Crystal record: La2YSc3O9 (P-3m1)

La2YSc3O9 was modelled from LaAlO3 (Pm-3m) by replacing 33.3% of the La by Y in an ordered pattern, then replacing Al by Sc.

VASP relaxed the cell in PBE, with PBE PAW potentials (O, Sc_sv, Y_sv, La), a 520 eV cutoff, Gaussian smearing of 0.1 eV. A copy was also relaxed with the machine-learned potential MACE-MPA-0.

Computing times, on virtual CPUs of a shared server
Method | k-points | One run
PBE (VASP) | 7×7×5 | 3.7 min on 4 CPUs
MACE-MPA-0 | n/a | under 1 s on 1 CPU
One run is the wall time to compute the 15-atom cell from scratch, at fixed geometry with those k-points, plus any analysis of its bands, orbitals and charges, which differs between methods.

A machine-learned potential finds that this structure, once disturbed, distorts and gains at least 212 meV per atom.

The crystal is trigonal (P-3m1). Its primitive cell in POSCAR format:
La2YSc3O9
1.0
0 0 5.7518
-2.8759 -4.0671 -2.8759
5.7959 -4.0983 0
O Sc Y La
9 3 1 2
Direct
0.6667 0.8333 0.1667
0.9818 0.4909 0.4807
0.3515 0.1757 0.8526
0.8243 0.6485 0.8526
0.1667 0.3333 0.1667
0.5091 0.0182 0.4807
0.1667 0.8333 0.1667
0.5091 0.4909 0.4807
0.8243 0.1757 0.8526
0 0 0.9838
0.3333 0.6667 0.3496
0.6667 0.3333 0.6667
0.6667 0.3333 0.1667
0 0 0.4437
0.3333 0.6667 0.8896

Sc has 6 O at 1.98 to 2.11 Å.

Property | PBE | MACE-MPA-0
Band gap (eV) | 2.66 | n/a
Formation energy (eV/atom) | −3.261 | −3.411
Volume per atom (Å³) | 13.56 | 13.55
Harmonic-mean electron mass (m_e) | 0.720 | n/a
Harmonic-mean hole mass (m_e) | 1.10 | n/a

In PBE the gap is indirect; the valence edge is mainly O p; the conduction edge is mainly Y d and La d.

At 0 K, MACE-MPA-0 finds it unstable, with imaginary vibration at the zone centre (down to 261i cm⁻¹).